Relaxed structures: In2Si2O7

In In2Si2O7, every In atom was replaced by Sc, Y or Lu. Each began in the structure of In2Si2O7, and the atoms and the lattice relaxed within its symmetry.

Lu2Si2O7 (C2/m), relaxed in PBE (VASP):
{"group": "C2/m", "cell": {"a": 6.764, "b": 8.869, "c": 4.761, "beta": 102.28}, "sites": [["Lu", "4g", 0, 0.3087, 0], ["O", "2c", 0, 0, 0.5], ["O", "4i", 0.1137, 0.5, 0.2836], ["O", "8j", 0.2356, 0.1525, 0.217], ["Si", "4i", 0.2206, 0, 0.4096]]}
